Computed properties of Co3Pd2Ni3 (Pm)

The starting structure is that of Co (P6_3/mmc), with 1/4 of the Co replaced by Pd and 3/8 of the Co replaced by Ni in one ordered arrangement.

VASP relaxed the cell in PBE, with PBE PAW potentials (Co, Ni, Pd), a 450 eV cutoff, Gaussian smearing of 0.1 eV. That geometry also served for r2SCAN+rVV10 (VASP). A copy was also relaxed with the machine-learned potential MACE-MPA-0.

Computing times, on virtual CPUs of a shared server
Method | k-points | One run
PBE (VASP) | 9×15×5 | 3.3 min on 12 CPUs
r2SCAN+rVV10 (VASP) | 9×15×5 | 16 min on 16 CPUs
MACE-MPA-0 | n/a | under 1 s on 1 CPU
One run is the wall time to compute the 8-atom cell from scratch, at fixed geometry with those k-points, plus any analysis of its bands, orbitals and charges, which differs between methods.

The density of states is a broadened average over interpolated bands, and can be 20% or more from the value at the Fermi level itself. The spins were started parallel, and another order may lie lower.

The crystal is monoclinic (Pm). Its primitive cell in POSCAR format:
Co3Pd2Ni3
1.0
0 4.486 -0.001
2.602 0 0
0 0.1283 -8.3523
Co Ni Pd
3 3 2
Direct
0.3307 0 0.1285
0.1633 0.5 0.8693
0.8444 0.5 0.615
0.18 0.5 0.378
0.3225 0 0.6224
0.6632 0 0.3881
0.8339 0.5 0.135
0.662 0 0.8638

Property | Method and value
Formation energy (eV/atom) | PBE gives 0.078, MACE-MPA-0 gives 0.082
Spin moment per atom (μB) | PBE gives 1.02, r2SCAN+rVV10 gives 1.10
Volume per atom (Å³) | PBE gives 12.19, MACE-MPA-0 gives 12.22
Bulk modulus (GPa) | MACE-MPA-0 gives 191
Density of states at E_F (states/eV per atom) | PBE gives 1.29, r2SCAN+rVV10 gives 1.00

It has no band gap in PBE, and the states at the Fermi level are mainly Co d and Ni d.

At 0 K, MACE-MPA-0 finds no imaginary vibration in a supercell of 64 atoms. In PBE it is unstable against its elements.